Relaxed structures: AlBAsSb

One point defect at a time was put into AlBAsSb: Al-on-B antisite; As vacancy. The perfect cell has 28 atoms. Its lattice was held, and the atoms relaxed.

A neutral Al-on-B antisite in AlBAsSb (R3m), 28-atom cell, relaxed in r2SCAN (VASP):
{"group": "R3", "cell": {"a": 10.24, "c": 19.671}, "sites": [["Al", "3a", 0, 0, 0.3441], ["Al", "3a", 0, 0, 0.8324], ["Al", "9b", 0.0513, 0.2454, 0.4989], ["Al", "9b", 0.1373, 0.718, 0.8306], ["As", "3a", 0, 0, 0.7066], ["As", "9b", 0.0543, 0.2663, 0.3756], ["As", "9b", 0.1383, 0.712, 0.7071], ["B", "9b", 0.0375, 0.2304, 0.011], ["B", "9b", 0.1504, 0.7125, 0.3407], ["Sb", "3a", 0, 0, 0.2125], ["Sb", "9b", 0.0475, 0.236, 0.896], ["Sb", "9b", 0.1463, 0.7162, 0.2247]]}

A neutral Al-on-B antisite in AlBAsSb (R3m), 28-atom cell, relaxed in PBE (VASP):
{"group": "R3", "cell": {"a": 10.255, "c": 19.897}, "sites": [["Al", "3a", 0, 0, 0.1684], ["Al", "3a", 0, 0, 0.6552], ["Al", "9b", 0.0521, 0.8038, 0.8368], ["Al", "9b", 0.1397, 0.4209, 0.1683], ["As", "3a", 0, 0, 0.2941], ["As", "9b", 0.0449, 0.8046, 0.9601], ["As", "9b", 0.12, 0.3988, 0.2914], ["B", "9b", 0.0455, 0.8169, 0.3259], ["B", "9b", 0.1409, 0.4368, 0.6553], ["Sb", "3a", 0, 0, 0.7868], ["Sb", "9b", 0.0503, 0.8132, 0.4411], ["Sb", "9b", 0.1448, 0.431, 0.7696]]}

A neutral As vacancy in AlBAsSb (R3m), 28-atom cell, relaxed in r2SCAN (VASP):
{"group": "R3", "cell": {"a": 10.24, "c": 19.671}, "sites": [["Al", "3a", 0, 0, 0.9837], ["Al", "9b", 0.0589, 0.2454, 0.7888], ["Al", "9b", 0.1467, 0.7305, 0.1226], ["As", "9b", 0.0466, 0.2358, 0.6634], ["As", "9b", 0.14, 0.7107, 0.9983], ["B", "3a", 0, 0, 0.6333], ["B", "9b", 0.044, 0.2318, 0.2991], ["B", "9b", 0.1414, 0.7171, 0.6358], ["Sb", "3a", 0, 0, 0.5164], ["Sb", "9b", 0.0336, 0.1941, 0.1823], ["Sb", "9b", 0.1459, 0.7269, 0.5177]]}

A neutral As vacancy in AlBAsSb (R3m), 28-atom cell, relaxed in PBE (VASP):
{"group": "R3", "cell": {"a": 10.255, "c": 19.897}, "sites": [["Al", "3a", 0, 0, 0.0177], ["Al", "9b", 0.0657, 0.8143, 0.5445], ["Al", "9b", 0.1473, 0.4213, 0.8783], ["As", "9b", 0.0442, 0.8064, 0.6688], ["As", "9b", 0.1441, 0.4306, 0.0037], ["B", "3a", 0, 0, 0.3667], ["B", "9b", 0.0503, 0.8076, 0.0312], ["B", "9b", 0.1445, 0.4338, 0.3671], ["Sb", "3a", 0, 0, 0.483], ["Sb", "9b", 0.0611, 0.8124, 0.1483], ["Sb", "9b", 0.1729, 0.4736, 0.483]]}
